Crystal record: CaPtGe2 (R-3m)

CaPtGe2 was built from BaNiGe2 (R-3m) by replacing Ni by Pt, then replacing Ba by Ca.

VASP relaxed the cell in r2SCAN, with PBE PAW potentials (Ca_sv, Ge_d, Pt), a 520 eV cutoff, Gaussian smearing of 0.1 eV. That geometry also served for the hybrid HSE06 (VASP) and RPA@r2SCAN (VASP). A copy was also relaxed with PBEsol (Quantum ESPRESSO).

Computing times, on virtual CPUs of a shared Intel Xeon server
Method | k-points | One run
r2SCAN (VASP) | 9×9×9 | not given
r2SCAN (GPAW) | 9×9×9 | 94 s on 6 CPUs
PBEsol (Quantum ESPRESSO) | 9×9×9 | not given
r2SCAN+rVV10 (VASP) | 9×9×9 | not given
HSE06 (VASP) | 8×8×8 | not given
RPA@r2SCAN (VASP) | n/a | not given
One run is the wall time to compute the 4-atom cell from scratch, at fixed geometry with those k-points, plus any analysis of its bands, orbitals and charges, which differs between methods. HSE06 (VASP) takes its exact exchange from every second k-point along each axis. The RPA's time for a cell covers about twenty starts of its program, on the primitive cell and several k-meshes, which count as one run.

The RPA's numerical error is about 5 meV per atom in a crystal with a clear gap and 15 in one without, or at times three times that, so it doesn't resolve smaller differences. The Fermi velocity is from interpolated bands, which at times puts it 10 to 20% too low. HSE06 tends to make a metal's bands too wide and its moments too large, so a GGA is often nearer to measurement. The density of states is a broadened average over interpolated bands, and can be 20% or more from the value at the Fermi level itself.

Formation energy (eV/atom): r2SCAN gives −0.717, PBEsol gives −0.704, RPA@r2SCAN gives −0.610
Volume per atom (Å³): r2SCAN gives 20.21, PBEsol gives 19.57
Density of states at E_F (states/eV per atom): r2SCAN gives 0.29, HSE06 gives 0.24, PBEsol gives 0.32
Mean Fermi velocity (10⁵ m/s): r2SCAN gives 8.0, HSE06 gives 9.5, PBEsol gives 7.2

It has no band gap in r2SCAN, and the states at the Fermi level are mainly Ge p and Pt d. It has none in HSE06 either.

At 0 K, the machine-learned potential MACE-MPA-0 finds no imaginary vibration in a supercell of 32 atoms.

The crystal is trigonal (R-3m). Its primitive cell in POSCAR format:
CaPtGe2
1.0
2.0898 3.6197 0
-2.0898 3.6197 0
0 -2.4131 5.3436
Pt Ge Ca
1 2 1
Direct
0.5 0.5 0.5
0.2193 0.2193 0.6579
0.7807 0.7807 0.3421
0 0 0